Relaxed structures from a DFT study of As on O's site in BaTiO3 (R3m)

They can include metastable forms and reference structures, such as a clean host or a free molecule. Learned potentials proposed many of the starting structures, and made any amorphous part.

A periodic cell (AsBa12O35Ti12, charge -1), relaxed in r2SCAN:
60
Lattice="-5.6797 6.5584 -4.6628 2.8399 8.198 4.6628 5.6797 6.5584 -4.6628" pbc="T T T"
Ba -0.012 9.833 -6.967
O 1.43 12.265 -6.95
O 0.118 14.634 -6.993
O -2.813 9.83 -6.932
O 2.833 9.806 -6.901
O -1.373 12.302 -6.915
Ti -0.061 13.171 -5.886
Ti 2.837 8.222 -5.841
O 4.365 8.946 -4.714
O -4.128 8.967 -4.662
Ba -2.807 11.495 -4.665
Ba 2.77 11.504 -4.716
O -2.832 6.535 -4.592
O 2.858 6.54 -4.586
Ba -0.009 6.606 -4.617
O -1.374 9.021 -4.586
O 1.45 9.04 -4.558
O 0.005 11.445 -4.573
O 1.445 13.945 -4.578
O 2.85 16.377 -4.579
O 4.238 13.913 -4.53
Ba 0.089 16.351 -4.504
Ti 5.78 9.771 -3.689
Ti -2.957 4.949 -3.505
Ti -0.028 9.873 -3.501
Ti 2.819 14.72 -3.491
Ba -0.008 3.282 -2.327
O 1.413 5.755 -2.253
Ba 2.749 8.094 -2.327
Ba -2.807 8.182 -2.291
O -4.115 10.613 -2.328
O -1.418 10.653 -2.269
O -2.826 13.078 -2.251
Ba -0.08 13.148 -2.331
Ba 5.736 13.234 -2.318
O -1.381 15.58 -2.268
O -1.399 5.762 -2.226
O 0.001 8.174 -2.226
As 4.288 10.64 -2.226
O 1.292 10.719 -2.196
O 2.714 13.199 -2.2
O 1.442 15.6 -2.24
O 4.285 15.592 -2.23
Ti -0.01 6.501 -1.202
Ti -2.886 11.444 -1.239
Ti 0.006 16.386 -1.185
Ti 2.562 11.604 -1.103
O 0.111 4.88 -0.035
O 4.273 7.417 0.012
Ba -0.072 9.816 0.041
O 7.061 12.281 0.034
Ba 8.497 14.716 -0.007
O 1.456 7.388 0.087
O -1.399 12.306 0.089
O 2.739 9.841 0.159
O 1.352 12.34 0.17
O 4.221 12.395 0.172
Ti 2.784 8.268 1.118
Ti 5.63 13.082 1.104
O 1.421 9.013 2.385

A periodic cell (AsBa12O35Ti12, charge +1), relaxed in r2SCAN:
60
Lattice="-5.6797 6.5584 -4.6628 2.8399 8.198 4.6628 5.6797 6.5584 -4.6628" pbc="T T T"
Ba -0.012 9.842 -6.983
O 1.424 12.268 -6.971
O 0.094 14.618 -7.007
O -2.793 9.824 -6.945
O 2.871 9.832 -6.901
O -1.397 12.296 -6.91
Ti 2.758 8.315 -5.807
Ti -0.125 13.09 -5.831
O 4.386 8.826 -4.718
O -4.119 9.021 -4.708
Ba 2.719 11.541 -4.744
O -1.371 13.958 -4.69
O -2.823 6.556 -4.585
Ba -0.006 6.618 -4.63
O -1.343 9.051 -4.589
O 1.501 9.052 -4.6
O -0.021 11.488 -4.611
O 1.478 13.979 -4.588
O 4.278 13.981 -4.574
Ba 0.071 16.35 -4.571
O 2.887 16.453 -4.614
O 2.845 6.537 -4.54
Ti 5.787 9.418 -3.645
Ti -2.952 5.002 -3.514
Ti -0.084 9.948 -3.485
Ti 2.832 14.67 -3.471
As 4.429 10.81 -2.421
Ba -0.013 3.301 -2.332
Ba 2.777 8.143 -2.316
Ba -2.806 8.171 -2.294
O 0.013 8.202 -2.259
O -4.065 10.582 -2.278
O -1.384 10.675 -2.293
O 1.318 10.749 -2.251
Ba -0.051 13.161 -2.315
O 2.788 13.232 -2.254
Ba 5.781 13.367 -2.261
O -1.347 15.607 -2.31
O 1.463 15.617 -2.272
O -1.381 5.771 -2.188
O 4.317 15.63 -2.235
O 1.357 5.723 -2.124
Ti 0.036 16.415 -1.267
Ti -0.029 6.685 -1.232
Ti -2.894 11.349 -1.148
Ti 2.586 11.564 -1.065
O 2.929 9.954 -0.113
Ba 2.795 4.929 0.046
O 7.07 12.3 0.015
Ba -2.853 14.632 -0.04
O 1.45 7.413 0.052
Ba -0.028 9.867 0.065
O -1.37 12.326 0.067
O 1.382 12.357 0.106
O 4.223 12.418 0.167
O -0.328 4.773 0.605
Ti 5.632 13.106 1.097
Ti 2.795 8.174 1.205
O 2.874 6.625 2.302
O 1.53 9.065 2.263

A periodic cell (AsBa12O35Ti12, charge +3), relaxed in r2SCAN:
60
Lattice="-5.6797 6.5584 -4.6628 2.8399 8.198 4.6628 5.6797 6.5584 -4.6628" pbc="T T T"
Ba -0.015 9.851 -6.971
O 1.399 12.401 -6.961
O -2.795 9.816 -6.921
O -1.366 12.36 -6.919
O 2.813 9.811 -6.848
Ti -0.084 13.063 -5.748
O -4.139 8.891 -4.694
Ba -2.701 11.542 -4.71
Ba 2.723 11.538 -4.687
O -2.808 6.503 -4.573
O 2.804 6.507 -4.576
Ba 5.621 6.631 -4.611
O 1.386 9.024 -4.551
O -1.369 9.064 -4.565
O 0.01 11.555 -4.64
O 4.251 13.907 -4.601
O 1.441 13.981 -4.607
O 2.868 16.349 -4.567
Ba 0.096 16.403 -4.508
O 4.26 9.269 -4.249
Ti 2.818 14.773 -3.576
Ti -2.969 5.032 -3.483
Ti -0.013 9.736 -3.485
As 4.331 9.875 -2.528
Ba -0.04 3.265 -2.318
O 1.292 5.651 -2.284
Ba 2.516 7.85 -2.268
Ba -2.824 8.224 -2.284
O -0.083 8.187 -2.27
O -4.097 10.744 -2.338
Ba 0.001 13.147 -2.317
Ba 5.7 13.172 -2.307
O 1.47 15.545 -2.267
O -1.343 15.59 -2.273
O -1.464 5.731 -2.239
O 5.544 8.518 -2.23
O 1.413 10.639 -2.226
O -1.397 10.729 -2.235
O 2.896 12.957 -2.245
O -2.789 13.148 -2.213
O 4.276 15.57 -2.246
Ti 0.019 16.388 -1.268
Ti -0.13 6.5 -1.214
Ti -2.719 11.598 -1.2
Ti 5.566 16.384 -1.234
Ti 2.59 11.529 -1.053
O 0.111 5.001 0.013
O 4.257 7.413 0.044
Ba -0.039 9.823 0.047
O 4.29 12.21 0.023
Ba 2.809 14.728 -0.006
O 1.453 7.423 0.144
O 2.828 9.838 0.124
O -1.428 12.328 0.104
O 1.384 12.286 0.087
O 7.079 12.306 0.061
Ti 0.575 3.518 0.954
Ti 5.64 13.039 1.04
Ti 2.811 8.249 1.119
O 1.407 9.08 2.499

A periodic cell (AsBa12O35Ti12, atomic moments summing to 0.6 μB), relaxed in r2SCAN:
60
Lattice="-5.6797 6.5584 -4.6628 2.8399 8.198 4.6628 5.6797 6.5584 -4.6628" pbc="T T T"
Ba -0.026 9.842 -6.976
O 0.128 14.617 -6.989
O -2.826 9.823 -6.939
O 2.835 9.809 -6.895
O -1.385 12.293 -6.922
O 1.432 12.257 -6.941
Ti -0.072 13.171 -5.889
Ba -2.8 11.499 -4.675
Ba 2.77 11.515 -4.716
O -2.84 6.537 -4.592
O 2.85 6.531 -4.579
Ba -0.015 6.612 -4.614
O -4.119 8.979 -4.647
O -1.36 9.026 -4.582
O 1.456 9.035 -4.56
O 4.364 9.009 -4.636
O 0.012 11.438 -4.565
O 1.445 13.943 -4.572
O 2.84 16.364 -4.574
O 4.239 13.909 -4.529
Ba 0.075 16.344 -4.51
Ti 5.82 9.779 -3.727
Ti -2.978 4.965 -3.503
Ti -0.044 9.861 -3.523
Ti 2.809 14.719 -3.515
Ba -0.013 3.286 -2.335
O 1.407 5.748 -2.281
Ba 2.748 8.082 -2.313
Ba -2.809 8.188 -2.297
O -4.18 10.628 -2.306
O -1.423 10.655 -2.262
Ba -0.098 13.142 -2.338
Ba 5.727 13.24 -2.317
O -1.384 15.579 -2.258
O -1.402 5.768 -2.224
O 0.007 8.174 -2.221
As 4.29 10.62 -2.202
O 1.368 10.725 -2.201
O -2.84 13.07 -2.246
O 2.704 13.21 -2.186
O 1.428 15.607 -2.244
O 4.289 15.604 -2.227
Ti -0.02 6.51 -1.21
Ti -2.899 11.461 -1.239
Ti -0.003 16.372 -1.214
Ti 5.633 16.426 -1.193
Ti 2.543 11.652 -1.084
O 0.126 4.878 -0.038
O 4.271 7.413 0.012
Ba -0.073 9.822 0.029
O 7.061 12.277 0.037
Ba 8.48 14.721 -0.003
O 1.451 7.387 0.093
O -1.41 12.308 0.089
O 4.225 12.346 0.107
O 2.726 9.841 0.179
O 1.352 12.344 0.175
Ti 2.771 8.273 1.113
Ti 5.626 13.082 1.091
O 1.42 9.019 2.416

A periodic cell (AsBa12O35Ti12, charge +4, atomic moments summing to 0.8 μB), relaxed in r2SCAN:
60
Lattice="-5.6797 6.5584 -4.6628 2.8399 8.198 4.6628 5.6797 6.5584 -4.6628" pbc="T T T"
O 1.366 12.378 -6.951
O 2.795 9.827 -6.942
Ba 0.046 9.869 -6.921
O -2.816 9.791 -6.846
Ti -2.627 8.247 -5.701
Ti -0.004 13.063 -5.626
O -4.172 8.914 -4.661
O 4.246 8.999 -4.745
Ba 2.828 21.283 -4.657
O -2.853 6.541 -4.578
O 2.834 6.51 -4.609
Ba 0.057 6.563 -4.622
O -1.411 9.029 -4.571
O 1.362 9.057 -4.576
Ba -2.799 11.518 -4.617
O -0.031 11.527 -4.622
Ba 2.799 11.495 -4.65
O 1.362 13.936 -4.631
O 4.206 13.941 -4.601
O 2.821 16.418 -4.61
O 1.396 18.843 -4.59
Ba 0.208 16.343 -4.153
Ti 2.962 4.979 -3.51
Ti -2.858 5.114 -3.371
Ti 0.098 9.799 -3.414
Ti 2.967 14.673 -3.435
O 1.348 5.745 -2.318
O 4.22 5.745 -2.301
O -1.499 5.761 -2.309
Ba 2.708 8.077 -2.329
O -0.059 8.228 -2.299
O 5.391 8.485 -2.262
O -1.539 10.699 -2.265
O 1.424 10.661 -2.306
O 6.551 10.666 -2.333
O 2.873 13.046 -2.321
Ba 5.746 13.248 -2.299
O 4.242 15.565 -2.297
Ba -2.868 8.27 -2.222
Ba -0.015 13.114 -2.245
O 1.461 15.521 -2.151
As 4.864 10.172 -1.969
Ti 5.703 16.442 -1.3
Ti 0.083 6.598 -1.186
Ti -2.69 11.514 -0.998
Ti 2.685 11.572 -0.966
O -0.046 4.904 -0.129
O 1.341 7.337 -0.032
O 4.237 7.381 0.043
Ba -0.007 9.824 0.022
O 2.822 9.828 -0.036
O 4.238 12.218 -0.049
O -1.448 12.311 0.047
O 1.394 12.307 0.053
Ti 0.08 3.242 0.552
Ti 2.941 8.181 1.238
Ba 2.89 11.469 2.18
O 1.361 9.057 2.339
O 2.776 6.56 2.357
O 4.179 8.962 2.351

A periodic cell (AsBa12O35Ti12, charge +5), relaxed in r2SCAN:
60
Lattice="-5.6797 6.5584 -4.6628 2.8399 8.198 4.6628 5.6797 6.5584 -4.6628" pbc="T T T"
O -2.824 9.81 -6.876
Ba 0.049 9.831 -6.922
O 2.797 9.836 -6.912
O 1.36 12.383 -6.946
Ti -2.67 8.228 -5.757
Ti 0.026 13.015 -5.587
O 4.259 8.973 -4.686
Ba 2.818 11.481 -4.658
O -2.868 6.544 -4.58
Ba 0.056 6.544 -4.624
O -4.2 8.922 -4.611
O -1.436 9.016 -4.579
O 1.349 9.047 -4.563
Ba -2.824 11.509 -4.581
O -0.035 11.499 -4.622
O -1.415 13.933 -4.601
O 1.402 13.89 -4.612
O 4.216 13.918 -4.57
O 2.841 16.419 -4.625
O 1.462 18.869 -4.534
Ba 0.266 16.24 -4.211
Ti 0.002 9.715 -3.456
Ti 3.088 4.995 -3.403
Ti -2.87 5.118 -3.374
Ti 2.974 14.614 -3.398
O 1.36 5.689 -2.349
O -1.495 5.754 -2.315
O 4.276 5.81 -2.27
Ba 2.744 8.109 -2.337
O -0.069 8.206 -2.306
O -1.576 10.694 -2.276
O 1.332 10.684 -2.311
O 6.53 10.863 -2.295
O 2.842 13.067 -2.28
Ba 5.825 13.387 -2.336
O 4.243 15.582 -2.282
Ba -2.853 8.239 -2.201
Ba -0.062 13.124 -2.237
O 5.257 8.845 -2.1
O 1.451 15.53 -2.127
As 4.778 10.624 -1.935
Ti 5.71 16.475 -1.279
Ti 0.106 6.524 -1.194
Ti 2.461 11.474 -1.088
Ti -2.71 11.483 -0.966
O 4.484 11.71 -0.537
O -0.04 4.838 -0.13
O 1.356 7.311 -0.07
O 2.771 9.829 -0.112
Ba -0.052 9.782 0.031
O -1.43 12.293 0.043
Ba -2.825 14.73 -0.012
O 1.401 12.311 0.082
O 5.653 14.626 0.079
Ti 0.076 3.203 0.685
Ti 2.973 8.183 1.214
Ba 2.903 11.46 2.182
O 2.81 6.641 2.338
O 4.208 9.012 2.342
O 1.385 9.122 2.349

A periodic cell (AsBa12O35Ti12, charge +3), relaxed in r2SCAN:
60
Lattice="-5.6797 6.5584 -4.6628 2.8399 8.198 4.6628 5.6797 6.5584 -4.6628" pbc="T T T"
O 1.33 12.338 -7.04
O -2.799 9.73 -6.883
O -1.411 12.271 -6.908
O 1.4 17.203 -6.897
Ti -0.048 13.15 -5.86
Ba 2.708 11.477 -5.076
Ba -2.804 11.415 -4.663
O -2.85 6.515 -4.609
O 2.83 6.465 -4.554
O -4.238 8.967 -4.583
O -1.359 8.957 -4.593
O 1.424 8.989 -4.604
O 0.022 11.414 -4.597
O -1.408 13.904 -4.593
O 1.454 13.898 -4.629
O 4.26 13.904 -4.606
Ba 0.057 16.349 -4.601
O 2.865 16.324 -4.608
O 1.377 18.829 -4.572
O 4.309 9.01 -4.544
Ti -0.011 9.714 -3.637
Ti 5.798 9.74 -3.628
Ti 2.89 14.713 -3.629
Ti 2.941 4.919 -3.491
As 3.553 11.146 -2.508
Ba 0.082 13.017 -2.354
O -1.359 5.754 -2.292
Ba 2.8 8.058 -2.312
Ba -2.804 8.169 -2.347
O 0.046 8.198 -2.261
O 3.034 12.884 -2.291
O -2.798 13.056 -2.263
Ba 5.815 13.17 -2.3
O 1.453 15.466 -2.274
O 4.291 15.512 -2.269
O 5.659 17.923 -2.302
Ba 2.826 17.973 -2.348
O 1.42 5.729 -2.205
O 5.618 8.231 -2.223
O -1.41 10.644 -2.242
O 1.826 10.643 -2.217
O -1.357 15.5 -2.241
Ba -0.002 3.24 -2.108
Ti 0.037 16.285 -1.298
Ti 5.658 16.354 -1.261
Ti 0.002 6.485 -1.235
Ti -2.806 11.391 -1.242
Ti 2.763 11.444 -0.403
Ba -0.013 9.756 0.015
O -1.457 12.277 0.047
Ba 2.869 14.728 0.017
Ba 8.489 14.733 -0.001
O 0.049 4.877 0.087
O 1.492 7.38 0.118
O 1.26 12.336 0.112
O 2.866 9.78 0.263
O 4.24 12.269 0.279
Ti -0.163 13.163 1.046
Ti 2.866 8.028 1.195
O 1.413 8.977 2.454

A periodic cell (AsBa12O35Ti12, charge -1), relaxed in r2SCAN:
60
Lattice="-5.6797 6.5584 -4.6628 2.8399 8.198 4.6628 5.6797 6.5584 -4.6628" pbc="T T T"
O 0.157 14.639 -7.014
O -2.789 9.821 -6.92
Ba 0.012 9.828 -6.94
O 2.879 9.802 -6.874
O -1.357 12.292 -6.909
O 1.459 12.261 -6.942
Ti 2.815 8.251 -5.779
Ti -0.063 13.06 -5.791
O 4.404 8.906 -4.677
O -4.098 8.988 -4.658
Ba 2.784 11.499 -4.698
O -1.36 13.959 -4.657
Ba 2.845 21.235 -4.651
O -2.807 6.536 -4.577
O 2.886 6.523 -4.559
Ba 0.009 6.604 -4.578
O -1.337 9.037 -4.583
O 1.52 9.028 -4.564
Ba -2.801 11.469 -4.614
O 0.036 11.516 -4.618
O 1.489 13.959 -4.559
O 2.888 16.376 -4.553
O 1.412 18.82 -4.616
O 4.278 13.919 -4.52
Ba 0.096 16.337 -4.501
Ti 5.807 9.577 -3.559
Ti -2.921 4.958 -3.489
Ti 2.842 14.72 -3.476
Ti -0.036 9.807 -3.372
Ba 0.01 3.269 -2.284
Ba 2.785 8.09 -2.275
Ba -2.777 8.152 -2.253
O 0.037 8.262 -2.275
O -4.087 10.585 -2.286
O -1.383 10.649 -2.267
Ba -0.057 13.142 -2.308
Ba 5.765 13.252 -2.284
O -1.356 15.57 -2.258
O -1.365 5.776 -2.218
O 1.448 5.755 -2.239
O 1.325 10.743 -2.201
As 4.323 10.688 -2.249
O -2.803 13.054 -2.238
O 2.741 13.224 -2.168
O 1.468 15.603 -2.224
O 4.328 15.594 -2.204
Ti -2.888 11.444 -1.192
Ti 0.042 16.394 -1.182
Ti 0.026 6.413 -1.093
Ti 2.613 11.62 -1.084
O 0.119 4.913 -0.033
O 1.474 7.388 0.086
Ba -0.037 9.827 0.079
O -1.368 12.294 0.105
O 2.785 9.837 0.156
O 1.378 12.327 0.189
O 4.237 12.385 0.195
Ti 5.636 13.094 1.139
Ti 2.789 8.291 1.164
O 1.486 8.992 2.381

A periodic cell (AsBa26O77Ti26, charge -1), relaxed in r2SCAN:
130
Lattice="-2.8399 11.4772 -4.6628 -8.5196 -1.6396 -9.3255 -5.6797 6.5584 9.3255" pbc="T T T"
O -9.916 4.117 -11.573
O -9.94 8.968 -11.551
Ti -11.349 9.836 -10.584
O -8.409 3.22 -9.383
Ba -8.538 8.184 -9.313
O -12.805 10.705 -9.255
O -9.976 5.717 -9.196
O -11.362 8.164 -9.214
O -9.905 10.665 -9.216
O -7.122 10.665 -9.213
Ti -8.428 1.583 -8.405
Ti -11.387 6.538 -8.214
Ti -8.498 11.465 -8.216
O -8.42 -0.137 -6.973
O -6.944 2.435 -6.977
Ba -8.473 5.031 -6.986
Ba -11.367 9.842 -6.997
Ba -5.691 9.833 -6.973
As -9.91 2.437 -6.882
O -5.678 4.906 -6.9
O -12.826 7.439 -6.903
O -9.912 7.412 -6.883
O -7.115 7.425 -6.892
O -8.516 9.833 -6.89
O -12.748 12.313 -6.88
O -9.945 12.311 -6.857
O -11.509 5.022 -6.845
Ti -5.701 3.264 -5.927
Ti -8.526 8.22 -5.888
Ti -11.355 13.125 -5.86
Ti -11.62 3.428 -5.785
Ba -5.697 6.544 -4.653
Ba -14.2 11.487 -4.658
O -5.668 1.611 -4.556
O -7.154 4.095 -4.591
O -4.235 4.122 -4.561
Ba -11.376 6.611 -4.638
O -8.518 6.557 -4.567
O -7.082 9.034 -4.563
O -4.291 9.013 -4.554
O -12.752 9.052 -4.577
O -9.953 9.052 -4.573
O -5.679 11.44 -4.567
O -11.346 11.465 -4.566
Ba -8.515 11.495 -4.649
O -15.599 13.933 -4.556
O -9.914 13.956 -4.553
Ba -8.436 1.59 -4.509
O -9.997 4.206 -4.466
O -12.791 13.933 -4.546
Ti -8.572 4.928 -3.568
Ti -2.854 4.929 -3.588
Ti -5.675 9.816 -3.572
Ti -11.359 9.858 -3.572
Ti -14.208 14.748 -3.548
Ba -14.196 8.21 -2.385
Ba -11.371 3.282 -2.282
Ba -5.691 3.289 -2.324
O -4.304 5.766 -2.254
O -11.347 8.182 -2.262
Ba -8.527 8.198 -2.323
Ba -2.837 8.196 -2.307
O -12.78 10.69 -2.28
Ba -5.74 13.006 -2.328
Ba -11.362 13.122 -2.318
O -4.237 0.836 -2.226
O -8.514 3.251 -2.218
O -2.846 3.25 -2.245
O -12.761 5.758 -2.243
O -9.927 5.759 -2.214
O -7.076 5.765 -2.23
O -5.694 8.184 -2.241
O -7.145 10.646 -2.227
O -4.242 10.648 -2.235
O -9.924 10.675 -2.236
O -14.193 13.078 -2.225
O -8.524 13.083 -2.227
O -12.775 15.584 -2.217
Ti -11.368 6.564 -1.256
Ti -2.827 1.66 -1.23
Ti -5.704 6.572 -1.246
Ti -14.186 11.444 -1.249
Ti -8.528 11.469 -1.235
O -1.317 2.388 -0.062
Ba -2.888 4.955 -0.068
Ba -8.529 4.922 0.008
O -12.649 7.306 0.031
Ba -11.333 9.847 -0.009
Ba -5.674 9.846 0.006
Ba -8.562 14.742 0.033
O -4.253 2.5 0.122
O -11.342 4.857 0.099
O -5.694 4.902 0.09
O -9.892 7.402 0.095
O -7.119 7.404 0.097
O -4.253 7.4 0.089
O -8.525 9.824 0.092
O -12.754 12.312 0.099
O -9.969 12.313 0.1
O -7.091 12.297 0.095
O -11.367 14.732 0.104
O -5.8 14.75 0.203
Ti -5.673 3.315 1.116
Ti -8.542 8.216 1.093
Ti -11.36 13.116 1.096
Ti -5.698 13.141 1.085
Ba -11.343 6.54 2.34
Ba -5.751 6.604 2.325
Ba -8.529 11.478 2.335
O -7.17 4.108 2.424
O -8.535 6.532 2.435
O -9.911 9.041 2.43
O -7.08 9.049 2.424
O -5.695 11.469 2.431
O -9.932 13.943 2.434
O -8.548 16.36 2.449
O -4.421 4.173 2.474
O -7.148 13.929 2.462
Ti -8.533 4.913 3.426
Ti -5.694 9.864 3.406
Ti -8.527 14.743 3.43
Ba -8.544 8.213 4.663
Ba -8.509 17.995 4.666
O -7.104 5.749 4.756
O -4.349 5.773 4.85
O -5.708 8.181 4.757
O -7.13 10.684 4.755
O -8.536 13.097 4.765
Ti -5.767 6.599 5.793
O -7.136 7.364 7.052

A periodic cell (AsBa26O77Ti26, charge +1), relaxed in r2SCAN:
130
Lattice="-2.8399 11.4772 -4.6628 -8.5196 -1.6396 -9.3255 -5.6797 6.5584 9.3255" pbc="T T T"
O -9.937 4.115 -11.481
O -9.964 8.966 -11.527
Ti -11.363 9.703 -10.496
Ba -8.53 8.217 -9.267
O -9.975 5.77 -9.188
O -11.379 8.21 -9.214
O -12.815 10.702 -9.231
O -9.909 10.672 -9.199
O -7.126 10.666 -9.197
O -8.891 3.108 -8.663
Ti -8.441 1.189 -8.259
Ti -11.401 6.51 -8.164
Ti -8.507 11.469 -8.199
As -9.805 2.582 -7.036
Ba -5.697 9.825 -6.965
Ba -11.373 9.855 -6.959
O -8.45 -0.149 -6.942
O -6.911 2.363 -6.882
O -5.688 4.902 -6.887
O -11.479 5.008 -6.863
Ba -8.441 5.14 -6.888
O -12.822 7.445 -6.88
O -9.923 7.442 -6.862
O -7.119 7.456 -6.858
O -8.529 9.852 -6.864
O -12.773 12.335 -6.892
O -9.976 12.316 -6.845
Ti -5.703 3.251 -5.888
Ti -8.532 8.256 -5.855
Ti -11.371 13.138 -5.862
Ti -11.657 3.406 -5.737
O -11.329 1.705 -4.684
O -7.155 4.106 -4.565
Ba -5.694 6.546 -4.631
Ba -11.386 6.617 -4.626
Ba -14.207 11.49 -4.645
Ba -8.548 11.502 -4.625
Ba -8.444 1.599 -4.535
O -5.658 1.621 -4.512
O -4.222 4.126 -4.526
O -9.996 4.217 -4.47
O -8.531 6.578 -4.529
O -7.114 9.037 -4.537
O -4.311 9.004 -4.55
O -12.783 9.06 -4.534
O -9.986 9.074 -4.543
O -5.713 11.417 -4.55
O -11.406 11.467 -4.508
O -15.601 13.926 -4.549
O -12.812 13.954 -4.537
O -9.935 13.953 -4.536
Ti -8.576 4.937 -3.555
Ti -2.855 4.929 -3.567
Ti -5.712 9.813 -3.56
Ti -14.209 14.776 -3.565
Ti -11.377 9.846 -3.538
Ba -11.372 3.282 -2.299
Ba -5.706 3.294 -2.305
Ba -14.228 8.223 -2.316
Ba -8.547 8.206 -2.3
Ba -2.885 8.178 -2.308
Ba -5.758 13.028 -2.307
Ba -11.378 13.118 -2.296
O -4.249 0.825 -2.199
O -2.839 3.235 -2.205
O -8.53 3.257 -2.205
O -12.773 5.749 -2.234
O -9.946 5.757 -2.197
O -7.102 5.769 -2.212
O -4.327 5.774 -2.238
O -11.359 8.179 -2.249
O -5.715 8.187 -2.221
O -4.252 10.646 -2.207
O -9.96 10.677 -2.2
O -7.164 10.662 -2.207
O -14.215 13.09 -2.219
O -8.545 13.087 -2.207
O -12.785 15.577 -2.204
O -12.876 10.632 -2.092
Ti -11.369 6.561 -1.266
Ti -2.873 1.636 -1.206
Ti -5.75 6.579 -1.234
Ti -8.564 11.464 -1.223
Ti -14.254 11.592 -1.216
Ba -2.988 4.955 -0.071
O -1.326 2.24 -0.003
Ba -8.537 4.933 0.027
O -12.666 7.372 0.008
Ba -5.709 9.838 0.031
Ba -8.579 14.744 0.041
O -4.266 2.489 0.135
O -11.378 4.88 0.115
O -5.731 4.901 0.112
O -9.91 7.404 0.114
O -7.134 7.415 0.112
O -4.254 7.425 0.115
Ba -11.396 9.834 0.062
O -8.549 9.839 0.115
O -12.801 12.301 0.14
O -9.988 12.311 0.117
O -7.073 12.347 0.111
O -11.378 14.72 0.119
Ti -5.712 3.308 1.131
Ti -8.573 8.225 1.112
Ti -11.361 13.11 1.12
Ti -5.683 13.114 1.103
Ba -5.773 6.611 2.342
O -7.173 4.096 2.438
Ba -11.31 6.52 2.385
Ba -8.539 11.476 2.355
O -5.693 11.503 2.421
O -9.924 13.93 2.441
O -7.115 13.969 2.402
O -8.542 16.343 2.443
O -4.412 4.19 2.479
O -8.539 6.526 2.453
O -9.899 9.038 2.455
O -7.072 9.068 2.451
Ti -8.535 4.909 3.441
Ti -5.7 9.875 3.431
Ti -8.524 14.729 3.423
Ba -8.549 8.218 4.685
Ba -8.533 17.884 4.652
O -7.098 5.751 4.766
O -4.339 5.785 4.807
O -5.714 8.196 4.787
O -7.121 10.695 4.784
O -8.513 13.098 4.768
Ti -5.802 6.629 5.82
O -7.139 7.343 7.056

A periodic cell (AsBa26O77Ti26, charge +3), relaxed in r2SCAN:
130
Lattice="-2.8399 11.4772 -4.6628 -8.5196 -1.6396 -9.3255 -5.6797 6.5584 9.3255" pbc="T T T"
Ba -11.386 9.849 -13.917
O -9.938 4.116 -11.572
O -10.045 9.15 -11.545
Ti -11.446 9.709 -10.436
O -8.395 3.377 -9.331
O -11.391 8.21 -9.251
Ba -8.54 8.197 -9.319
O -9.993 5.761 -9.221
O -12.832 10.667 -9.218
O -9.948 10.68 -9.217
O -7.137 10.654 -9.223
Ti -7.97 1.896 -8.414
Ti -8.548 11.449 -8.251
Ti -11.375 6.493 -8.199
As -9.833 1.645 -7.138
O -6.945 2.498 -7.004
Ba -8.499 4.964 -6.975
Ba -11.386 9.824 -6.962
Ba -5.707 9.814 -6.978
O -11.326 4.792 -6.916
O -5.657 4.897 -6.885
O -12.804 7.359 -6.884
O -9.939 7.372 -6.91
O -7.136 7.367 -6.913
O -8.534 9.792 -6.901
O -12.757 12.305 -6.887
O -9.961 12.303 -6.879
O -8.698 0.23 -6.817
Ti -8.552 8.19 -5.916
Ti -11.375 13.1 -5.867
Ti -5.559 3.34 -5.85
Ti -11.612 3.327 -5.693
Ba -5.692 6.54 -4.66
Ba -11.384 6.557 -4.664
Ba -8.579 11.437 -4.653
Ba -14.21 11.478 -4.673
O -5.682 1.595 -4.562
O -9.922 4.014 -4.645
O -7.133 4.083 -4.583
O -4.261 4.088 -4.561
O -8.545 6.488 -4.592
O -12.779 9.015 -4.561
O -9.978 9.009 -4.587
O -7.095 8.988 -4.586
O -4.302 9.012 -4.558
O -11.366 11.438 -4.572
O -5.704 11.425 -4.561
O -12.811 13.931 -4.555
Ba -8.435 1.635 -4.452
O -9.923 13.946 -4.549
O -15.621 13.962 -4.548
Ti -8.552 4.889 -3.603
Ti -2.817 4.954 -3.555
Ti -11.383 9.811 -3.587
Ti -5.714 9.753 -3.586
Ti -14.204 14.753 -3.594
Ba -14.221 8.212 -2.367
Ba -11.371 3.26 -2.287
Ba -5.705 3.288 -2.314
O -12.747 5.711 -2.281
O -9.942 5.695 -2.296
O -11.355 8.149 -2.269
Ba -8.54 8.154 -2.344
Ba -2.858 8.195 -2.325
O -12.817 10.704 -2.276
Ba -6.02 12.774 -2.265
Ba -11.375 13.126 -2.332
O -4.248 0.819 -2.229
O -8.523 3.236 -2.219
O -2.834 3.212 -2.166
O -7.081 5.739 -2.247
O -4.295 5.74 -2.224
O -5.69 8.159 -2.245
O -7.232 10.549 -2.22
O -9.973 10.637 -2.244
O -4.281 10.669 -2.21
O -8.601 13.034 -2.213
O -14.233 13.135 -2.234
O -12.769 15.59 -2.224
Ti -11.356 6.515 -1.309
Ti -5.725 6.546 -1.255
Ti -14.182 11.517 -1.294
Ti -2.993 1.617 -1.199
Ti -8.623 11.405 -1.209
Ba -2.924 4.977 -0.051
Ba -8.535 4.907 -0.003
O -12.677 7.235 -0.033
Ba -5.73 9.787 0.037
Ba -11.224 9.9 -0.044
Ba -8.587 14.721 0.036
O -4.281 2.428 0.108
O -11.337 4.863 0.083
O -5.687 4.87 0.107
O -9.899 7.383 0.089
O -7.123 7.372 0.093
O -4.244 7.402 0.12
O -8.542 9.805 0.109
O -12.758 12.335 0.079
O -9.982 12.286 0.1
O -7.104 12.29 0.132
O -11.365 14.732 0.097
O -5.718 14.739 0.117
O -1.385 2.712 0.444
Ti -5.719 3.284 1.114
Ti -8.54 8.153 1.099
Ti -11.398 13.129 1.097
Ti -5.704 13.112 1.097
Ba -5.734 6.56 2.35
Ba -8.502 11.487 2.349
O -7.127 4.108 2.436
Ba -11.331 6.525 2.367
O -8.534 6.53 2.436
O -9.925 9.036 2.447
O -7.073 9.018 2.44
O -5.687 11.433 2.44
O -9.924 13.957 2.433
O -7.134 13.951 2.44
O -8.532 16.38 2.449
O -4.266 4.076 2.453
Ti -8.544 4.9 3.429
Ti -5.694 9.828 3.415
Ti -8.537 14.772 3.414
O -4.3 5.727 4.74
Ba -8.534 8.196 4.679
O -7.094 5.763 4.804
O -5.702 8.154 4.792
O -7.149 10.658 4.78
O -8.538 13.069 4.774
Ti -5.818 6.626 5.873
O -7.09 7.404 7.153
